Relaxed structures: Ga4Al2N4SbP

Biaxial strain was applied to Ga4Al2N4SbP in the (100) plane. Positive strain is tensile. Indices refer to the conventional cell of the ordered crystal (Cm). The atoms and the rest of the lattice relaxed, so that the only stress is the imposed one.

Ga4Al2N4SbP (Cm), relaxed in PBEsol (our DFT code):
{"group": "Cm", "cell": {"a": 5.971, "b": 10.42, "c": 5.966, "beta": 110.58}, "sites": [["Al", "2a", 0.4313, 0.5, 0.0313], ["Al", "2a", 0.4655, 0, 0.5696], ["Ga", "4b", 0.0156, 0.1864, 0.4827], ["Ga", "4b", 0.0256, 0.2978, 0.9778], ["N", "4b", 0.378, 0.3306, 0.1218], ["N", "4b", 0.3796, 0.1747, 0.6215], ["P", "2a", 0.3759, 0.5, 0.6214], ["Sb", "2a", 0.3797, 0, 0.12]]}

Ga4Al2N4SbP (Cm), relaxed in SOGGA (VASP):
{"group": "Cm", "cell": {"a": 5.938, "b": 10.441, "c": 5.933, "beta": 111.01}, "sites": [["Al", "2a", 0.4262, 0.5, 0.0321], ["Al", "2a", 0.4639, 0, 0.5749], ["Ga", "4b", 0.0165, 0.1867, 0.4823], ["Ga", "4b", 0.0259, 0.2966, 0.9772], ["N", "4b", 0.3782, 0.33, 0.1218], ["N", "4b", 0.3801, 0.1758, 0.621], ["P", "2a", 0.3776, 0.5, 0.6194], ["Sb", "2a", 0.3807, 0, 0.1191]]}

Ga4Al2N4SbP (Cm), -1.5% biaxial strain in the (100) plane, relaxed in r2SCAN (our DFT code):
{"group": "Cm", "cell": {"a": 6.022, "b": 10.219, "c": 5.898, "beta": 108.96}, "sites": [["Al", "2a", 0.0313, 0.5, 0.438], ["Al", "2a", 0.0615, 0, 0.9719], ["Ga", "4b", 0.4718, 0.201, 0.0198], ["Ga", "4b", 0.4844, 0.3142, 0.516], ["N", "4b", 0.1211, 0.3265, 0.3769], ["N", "4b", 0.1227, 0.1686, 0.8771], ["P", "2a", 0.1305, 0, 0.3788], ["Sb", "2a", 0.1266, 0.5, 0.8815]]}

Ga4Al2N4SbP (Cm), -1.5% biaxial strain in the (100) plane, relaxed in PBEsol (our DFT code):
{"group": "Cm", "cell": {"a": 6.004, "b": 10.263, "c": 5.877, "beta": 109.94}, "sites": [["Al", "2a", 0.0337, 0.5, 0.4307], ["Al", "2a", 0.0671, 0, 0.9698], ["Ga", "4b", 0.4713, 0.2026, 0.0209], ["Ga", "4b", 0.4825, 0.3136, 0.5165], ["N", "4b", 0.1216, 0.3252, 0.3781], ["N", "4b", 0.123, 0.1695, 0.8774], ["P", "2a", 0.1282, 0, 0.3813], ["Sb", "2a", 0.1244, 0.5, 0.8824]]}

Ga4Al2N4SbP (Cm), -1.5% biaxial strain in the (100) plane, relaxed in SOGGA (VASP):
{"group": "Cm", "cell": {"a": 5.975, "b": 10.283, "c": 5.845, "beta": 110.54}, "sites": [["Al", "2a", 0.0355, 0.5, 0.4246], ["Al", "2a", 0.0726, 0, 0.9689], ["Ga", "4b", 0.4707, 0.2039, 0.0213], ["Ga", "4b", 0.4811, 0.3133, 0.5167], ["N", "4b", 0.1212, 0.324, 0.3789], ["N", "4b", 0.1228, 0.1702, 0.8777], ["P", "2a", 0.1269, 0, 0.3838], ["Sb", "2a", 0.1234, 0.5, 0.8836]]}

Ga4Al2N4SbP (Cm), -1.5% biaxial strain in the (100) plane, relaxed in r2SCAN+SOC (our DFT code):
{"group": "Cm", "cell": {"a": 6.021, "b": 10.218, "c": 5.897, "beta": 108.97}, "sites": [["Al", "2a", 0.0313, 0.5, 0.4379], ["Al", "2a", 0.0615, 0, 0.9719], ["Ga", "4b", 0.4719, 0.2009, 0.0199], ["Ga", "4b", 0.4844, 0.3142, 0.516], ["N", "4b", 0.1211, 0.3265, 0.3769], ["N", "4b", 0.1227, 0.1686, 0.8771], ["P", "2a", 0.1304, 0, 0.3788], ["Sb", "2a", 0.1266, 0.5, 0.8815]]}

Ga4Al2N4SbP (Cm), -1.5% biaxial strain in the (100) plane, relaxed in HSE06 (our DFT code):
{"group": "Cm", "cell": {"a": 6.014, "b": 10.209, "c": 5.889, "beta": 108.94}, "sites": [["Al", "2a", 0.0322, 0.5, 0.4379], ["Al", "2a", 0.0618, 0, 0.9711], ["Ga", "4b", 0.4711, 0.2014, 0.0203], ["Ga", "4b", 0.4839, 0.3138, 0.5163], ["N", "4b", 0.1213, 0.3263, 0.3768], ["N", "4b", 0.1226, 0.1689, 0.877], ["P", "2a", 0.1311, 0, 0.3784], ["Sb", "2a", 0.1268, 0.5, 0.8818]]}

Ga4Al2N4SbP (Cm), +1.5% biaxial strain in the (100) plane, relaxed in r2SCAN (our DFT code):
{"group": "Cm", "cell": {"a": 5.969, "b": 10.53, "c": 6.077, "beta": 109.84}, "sites": [["Al", "2a", 0.4378, 0.5, 0.0298], ["Al", "2a", 0.4683, 0, 0.5613], ["Ga", "4b", 0.0125, 0.1859, 0.4834], ["Ga", "4b", 0.0227, 0.2998, 0.9783], ["N", "4b", 0.3782, 0.3318, 0.1206], ["N", "4b", 0.3798, 0.1729, 0.6218], ["P", "2a", 0.3764, 0.5, 0.627], ["Sb", "2a", 0.3811, 0, 0.1237]]}

Ga4Al2N4SbP (Cm), +1.5% biaxial strain in the (100) plane, relaxed in PBEsol (our DFT code):
{"group": "Cm", "cell": {"a": 5.941, "b": 10.575, "c": 6.056, "beta": 111.31}, "sites": [["Al", "2a", 0.0354, 0.5, 0.4299], ["Al", "2a", 0.0708, 0, 0.9678], ["Ga", "4b", 0.4773, 0.202, 0.0233], ["Ga", "4b", 0.4859, 0.3134, 0.5181], ["N", "4b", 0.1191, 0.3253, 0.3787], ["N", "4b", 0.1212, 0.1694, 0.8789], ["P", "2a", 0.12, 0, 0.3765], ["Sb", "2a", 0.1166, 0.5, 0.8777]]}

Ga4Al2N4SbP (Cm), +1.5% biaxial strain in the (100) plane, relaxed in SOGGA (VASP):
{"group": "Cm", "cell": {"a": 5.904, "b": 10.596, "c": 6.022, "beta": 111.63}, "sites": [["Al", "2a", 0.0366, 0.5, 0.4253], ["Al", "2a", 0.0763, 0, 0.9673], ["Ga", "4b", 0.4771, 0.2031, 0.0239], ["Ga", "4b", 0.4851, 0.3132, 0.5185], ["N", "4b", 0.1183, 0.3243, 0.379], ["N", "4b", 0.1207, 0.1699, 0.8786], ["P", "2a", 0.1183, 0, 0.3782], ["Sb", "2a", 0.1163, 0.5, 0.8792]]}

Ga4Al2N4SbP (Cm), +1.5% biaxial strain in the (100) plane, relaxed in r2SCAN+SOC (our DFT code):
{"group": "Cm", "cell": {"a": 5.969, "b": 10.529, "c": 6.076, "beta": 109.84}, "sites": [["Al", "2a", 0.4379, 0.5, 0.0298], ["Al", "2a", 0.4682, 0, 0.5612], ["Ga", "4b", 0.0126, 0.1859, 0.4835], ["Ga", "4b", 0.0227, 0.2999, 0.9784], ["N", "4b", 0.3782, 0.3318, 0.1206], ["N", "4b", 0.3798, 0.1729, 0.6218], ["P", "2a", 0.3763, 0.5, 0.627], ["Sb", "2a", 0.381, 0, 0.1236]]}

Ga4Al2N4SbP (Cm), +1.5% biaxial strain in the (100) plane, relaxed in HSE06 (our DFT code):
{"group": "Cm", "cell": {"a": 5.957, "b": 10.52, "c": 6.068, "beta": 109.6}, "sites": [["Al", "2a", 0.4382, 0.5, 0.0305], ["Al", "2a", 0.4677, 0, 0.5606], ["Ga", "4b", 0.0127, 0.1862, 0.483], ["Ga", "4b", 0.0233, 0.2995, 0.9779], ["N", "4b", 0.3782, 0.3315, 0.1209], ["N", "4b", 0.3795, 0.1731, 0.6218], ["P", "2a", 0.3758, 0.5, 0.628], ["Sb", "2a", 0.3809, 0, 0.1237]]}

Ga4Al2N4SbP (Cm), +3% biaxial strain in the (100) plane, relaxed in r2SCAN (our DFT code):
{"group": "Cm", "cell": {"a": 5.944, "b": 10.686, "c": 6.166, "beta": 110.3}, "sites": [["Al", "2a", 0.4366, 0.5, 0.0301], ["Al", "2a", 0.4676, 0, 0.5603], ["Ga", "4b", 0.0119, 0.186, 0.4839], ["Ga", "4b", 0.0208, 0.3001, 0.9781], ["N", "4b", 0.3785, 0.3319, 0.1194], ["N", "4b", 0.3802, 0.1726, 0.6213], ["P", "2a", 0.3789, 0.5, 0.6291], ["Sb", "2a", 0.3839, 0, 0.1251]]}

Ga4Al2N4SbP (Cm), +3% biaxial strain in the (100) plane, relaxed in PBEsol (our DFT code):
{"group": "Cm", "cell": {"a": 5.911, "b": 10.732, "c": 6.145, "beta": 111.75}, "sites": [["Al", "2a", 0.4277, 0.5, 0.0328], ["Al", "2a", 0.464, 0, 0.5689], ["Ga", "4b", 0.0128, 0.1867, 0.4817], ["Ga", "4b", 0.0203, 0.2984, 0.9759], ["N", "4b", 0.3796, 0.3307, 0.1205], ["N", "4b", 0.3819, 0.1745, 0.6213], ["P", "2a", 0.3831, 0.5, 0.6257], ["Sb", "2a", 0.3862, 0, 0.1236]]}

Ga4Al2N4SbP (Cm), +3% biaxial strain in the (100) plane, relaxed in SOGGA (VASP):
{"group": "Cm", "cell": {"a": 5.892, "b": 10.752, "c": 6.116, "beta": 115.26}, "sites": [["Al", "2a", 0.0386, 0.5, 0.405], ["Al", "2a", 0.0983, 0, 0.9669], ["Ga", "4b", 0.4802, 0.2035, 0.0257], ["Ga", "4b", 0.484, 0.3116, 0.5217], ["N", "4b", 0.1141, 0.3215, 0.3806], ["N", "4b", 0.1167, 0.1718, 0.8796], ["P", "2a", 0.1086, 0, 0.3851], ["Sb", "2a", 0.1147, 0.5, 0.8778]]}

Ga4Al2N4SbP (Cm), +3% biaxial strain in the (100) plane, relaxed in r2SCAN+SOC (our DFT code):
{"group": "Cm", "cell": {"a": 5.945, "b": 10.685, "c": 6.166, "beta": 110.33}, "sites": [["Al", "2a", 0.4367, 0.5, 0.0301], ["Al", "2a", 0.4674, 0, 0.5604], ["Ga", "4b", 0.0119, 0.1861, 0.4839], ["Ga", "4b", 0.0209, 0.3001, 0.9781], ["N", "4b", 0.3785, 0.3319, 0.1194], ["N", "4b", 0.3802, 0.1726, 0.6213], ["P", "2a", 0.3787, 0.5, 0.6289], ["Sb", "2a", 0.384, 0, 0.1252]]}

Ga4Al2N4SbP (Cm), +3% biaxial strain in the (100) plane, relaxed in HSE06 (our DFT code):
{"group": "Cm", "cell": {"a": 5.931, "b": 10.675, "c": 6.157, "beta": 109.92}, "sites": [["Al", "2a", 0.4376, 0.5, 0.0305], ["Al", "2a", 0.4675, 0, 0.5593], ["Ga", "4b", 0.0117, 0.1862, 0.4836], ["Ga", "4b", 0.0213, 0.3, 0.9778], ["N", "4b", 0.3785, 0.3317, 0.1197], ["N", "4b", 0.3798, 0.1728, 0.6213], ["P", "2a", 0.3783, 0.5, 0.6302], ["Sb", "2a", 0.3839, 0, 0.1255]]}

Ga4Al2N4SbP (Cm), +3% biaxial strain in the (100) plane, other dimensions held, relaxed in r2SCAN (our DFT code):
{"group": "Cm", "cell": {"a": 6.015, "b": 10.686, "c": 6.167, "beta": 109.93}, "sites": [["Al", "2a", 0.4385, 0.5, 0.0295], ["Al", "2a", 0.4686, 0, 0.5595], ["Ga", "4b", 0.0124, 0.1861, 0.4847], ["Ga", "4b", 0.0218, 0.3004, 0.9791], ["N", "4b", 0.3779, 0.3321, 0.119], ["N", "4b", 0.3802, 0.1724, 0.6215], ["P", "2a", 0.3767, 0.5, 0.6282], ["Sb", "2a", 0.3816, 0, 0.1244]]}

Ga4Al2N4SbP (Cm), +3% biaxial strain in the (100) plane, other dimensions held, relaxed in PBEsol (our DFT code):
{"group": "Cm", "cell": {"a": 5.994, "b": 10.732, "c": 6.146, "beta": 111.15}, "sites": [["Al", "2a", 0.0348, 0.5, 0.4324], ["Al", "2a", 0.0693, 0, 0.9679], ["Ga", "4b", 0.4781, 0.2013, 0.0229], ["Ga", "4b", 0.4863, 0.3133, 0.5173], ["N", "4b", 0.1189, 0.326, 0.3784], ["N", "4b", 0.1214, 0.169, 0.88], ["P", "2a", 0.1202, 0, 0.3751], ["Sb", "2a", 0.1164, 0.5, 0.8772]]}

Ga4Al2N4SbP (Cm), +3% biaxial strain in the (100) plane, other dimensions held, relaxed in SOGGA (VASP):
{"group": "Cm", "cell": {"a": 5.961, "b": 10.752, "c": 6.112, "beta": 111.56}, "sites": [["Al", "2a", 0.0362, 0.5, 0.4282], ["Al", "2a", 0.0737, 0, 0.967], ["Ga", "4b", 0.4779, 0.2024, 0.0235], ["Ga", "4b", 0.4859, 0.313, 0.5179], ["N", "4b", 0.1184, 0.3249, 0.3787], ["N", "4b", 0.1209, 0.1696, 0.8796], ["P", "2a", 0.1185, 0, 0.3768], ["Sb", "2a", 0.1155, 0.5, 0.8786]]}

Ga4Al2N4SbP (Cm), +3% biaxial strain in the (100) plane, other dimensions held, relaxed in r2SCAN+SOC (our DFT code):
{"group": "Cm", "cell": {"a": 6.014, "b": 10.685, "c": 6.167, "beta": 109.93}, "sites": [["Al", "2a", 0.4384, 0.5, 0.0295], ["Al", "2a", 0.4686, 0, 0.5595], ["Ga", "4b", 0.0124, 0.1861, 0.4847], ["Ga", "4b", 0.0218, 0.3004, 0.9791], ["N", "4b", 0.378, 0.3321, 0.119], ["N", "4b", 0.3802, 0.1724, 0.6214], ["P", "2a", 0.3767, 0.5, 0.6282], ["Sb", "2a", 0.3816, 0, 0.1244]]}

Ga4Al2N4SbP (Cm), +3% biaxial strain in the (100) plane, other dimensions held, relaxed in HSE06 (our DFT code):
{"group": "Cm", "cell": {"a": 6.006, "b": 10.675, "c": 6.158, "beta": 109.84}, "sites": [["Al", "2a", 0.4389, 0.5, 0.03], ["Al", "2a", 0.4684, 0, 0.5589], ["Ga", "4b", 0.0123, 0.1862, 0.4843], ["Ga", "4b", 0.0223, 0.3002, 0.9787], ["N", "4b", 0.3781, 0.3318, 0.1194], ["N", "4b", 0.3798, 0.1726, 0.6215], ["P", "2a", 0.3763, 0.5, 0.6289], ["Sb", "2a", 0.3814, 0, 0.1243]]}
